Relaxed structures: BaCa2Zn2CdIn

In BaCa2Zn2CdIn, every In atom was replaced by Mg or Sn. Each began in the structure of BaCa2Zn2CdIn, and the atoms and the lattice relaxed within its symmetry.

BaCa2Zn2CdIn (R3m), relaxed in r2SCAN (our DFT code):
{"group": "R3m", "cell": {"a": 4.788, "c": 31.675}, "sites": [["Ba", "3a", 0, 0, 0.0005], ["Ca", "3a", 0, 0, 0.1286], ["Ca", "3a", 0, 0, 0.8712], ["Cd", "3a", 0, 0, 0.2529], ["In", "3a", 0, 0, 0.747], ["Zn", "3a", 0, 0, 0.4133], ["Zn", "3a", 0, 0, 0.5865]]}

BaCa2Zn2CdIn (R3m), relaxed in PBEsol (our DFT code):
{"group": "R3m", "cell": {"a": 4.752, "c": 30.817}, "sites": [["Ba", "3a", 0, 0, 0.0002], ["Ca", "3a", 0, 0, 0.1289], ["Ca", "3a", 0, 0, 0.871], ["Cd", "3a", 0, 0, 0.2535], ["In", "3a", 0, 0, 0.7465], ["Zn", "3a", 0, 0, 0.413], ["Zn", "3a", 0, 0, 0.5869]]}

BaCa2Zn2CdIn (R3m), relaxed in SG4 (VASP):
{"group": "R3m", "cell": {"a": 4.758, "c": 31.077}, "sites": [["Ba", "3a", 0, 0, 0.9997], ["Ca", "3a", 0, 0, 0.1291], ["Ca", "3a", 0, 0, 0.8712], ["Cd", "3a", 0, 0, 0.7458], ["In", "3a", 0, 0, 0.2543], ["Zn", "3a", 0, 0, 0.4123], ["Zn", "3a", 0, 0, 0.5877]]}

BaCa2Zn2CdIn (R3m), relaxed in HSE06 (our DFT code):
{"group": "R3m", "cell": {"a": 4.853, "c": 31.749}, "sites": [["Ba", "3a", 0, 0, 0.0011], ["Ca", "3a", 0, 0, 0.1283], ["Ca", "3a", 0, 0, 0.8708], ["Cd", "3a", 0, 0, 0.2531], ["In", "3a", 0, 0, 0.747], ["Zn", "3a", 0, 0, 0.4122], ["Zn", "3a", 0, 0, 0.5875]]}

BaCa2Zn2CdIn (R3m), relaxed in optB88-vdW (SIESTA):
{"group": "R3m", "cell": {"a": 4.84, "c": 29.961}, "sites": [["Ba", "3a", 0, 0, 0.9998], ["Ca", "3a", 0, 0, 0.1309], ["Ca", "3a", 0, 0, 0.8696], ["Cd", "3a", 0, 0, 0.2508], ["In", "3a", 0, 0, 0.7489], ["Zn", "3a", 0, 0, 0.4158], ["Zn", "3a", 0, 0, 0.5842]]}

BaCa2Zn2MgCd (R3m), relaxed in PBEsol (our DFT code):
{"group": "R3m", "cell": {"a": 4.782, "c": 31.192}, "sites": [["Ba", "3a", 0, 0, 0.0032], ["Ca", "3a", 0, 0, 0.1261], ["Ca", "3a", 0, 0, 0.8699], ["Cd", "3a", 0, 0, 0.7449], ["Mg", "3a", 0, 0, 0.2578], ["Zn", "3a", 0, 0, 0.4111], ["Zn", "3a", 0, 0, 0.587]]}

BaCa2Zn2MgCd (R3m), relaxed in SG4 (VASP):
{"group": "R3m", "cell": {"a": 4.795, "c": 31.372}, "sites": [["Ba", "3a", 0, 0, 0.003], ["Ca", "3a", 0, 0, 0.126], ["Ca", "3a", 0, 0, 0.8701], ["Cd", "3a", 0, 0, 0.7442], ["Mg", "3a", 0, 0, 0.2582], ["Zn", "3a", 0, 0, 0.4104], ["Zn", "3a", 0, 0, 0.588]]}

BaCa2Zn2MgCd (R3m), relaxed in HSE06 (our DFT code):
{"group": "R3m", "cell": {"a": 4.9, "c": 32.222}, "sites": [["Ba", "3a", 0, 0, 0.9973], ["Ca", "3a", 0, 0, 0.1291], ["Ca", "3a", 0, 0, 0.8742], ["Cd", "3a", 0, 0, 0.2552], ["Mg", "3a", 0, 0, 0.7429], ["Zn", "3a", 0, 0, 0.4116], ["Zn", "3a", 0, 0, 0.5896]]}

BaCa2Zn2CdSn (R3m), relaxed in PBEsol (our DFT code):
{"group": "R3m", "cell": {"a": 4.761, "c": 29.962}, "sites": [["Ba", "3a", 0, 0, 0.9971], ["Ca", "3a", 0, 0, 0.1327], ["Ca", "3a", 0, 0, 0.8691], ["Cd", "3a", 0, 0, 0.2507], ["Sn", "3a", 0, 0, 0.7447], ["Zn", "3a", 0, 0, 0.4227], ["Zn", "3a", 0, 0, 0.5829]]}

BaCa2Zn2CdSn (R3m), relaxed in SG4 (VASP):
{"group": "R3m", "cell": {"a": 4.769, "c": 30.156}, "sites": [["Ba", "3a", 0, 0, 0.0025], ["Ca", "3a", 0, 0, 0.1304], ["Ca", "3a", 0, 0, 0.8673], ["Cd", "3a", 0, 0, 0.7482], ["Sn", "3a", 0, 0, 0.2549], ["Zn", "3a", 0, 0, 0.416], ["Zn", "3a", 0, 0, 0.5807]]}

BaCa2Zn2CdSn (R3m), relaxed in HSE06 (our DFT code):
{"group": "R3m", "cell": {"a": 4.853, "c": 30.983}, "sites": [["Ba", "3a", 0, 0, 0.0026], ["Ca", "3a", 0, 0, 0.1294], ["Ca", "3a", 0, 0, 0.8674], ["Cd", "3a", 0, 0, 0.7486], ["Sn", "3a", 0, 0, 0.2532], ["Zn", "3a", 0, 0, 0.4155], ["Zn", "3a", 0, 0, 0.5834]]}

BaCa2Zn2CdSn (R3m), relaxed in optB88-vdW (SIESTA):
{"group": "R3m", "cell": {"a": 4.855, "c": 29.334}, "sites": [["Ba", "3a", 0, 0, 0.9962], ["Ca", "3a", 0, 0, 0.1326], ["Ca", "3a", 0, 0, 0.8656], ["Cd", "3a", 0, 0, 0.2485], ["Sn", "3a", 0, 0, 0.7428], ["Zn", "3a", 0, 0, 0.4352], ["Zn", "3a", 0, 0, 0.5791]]}
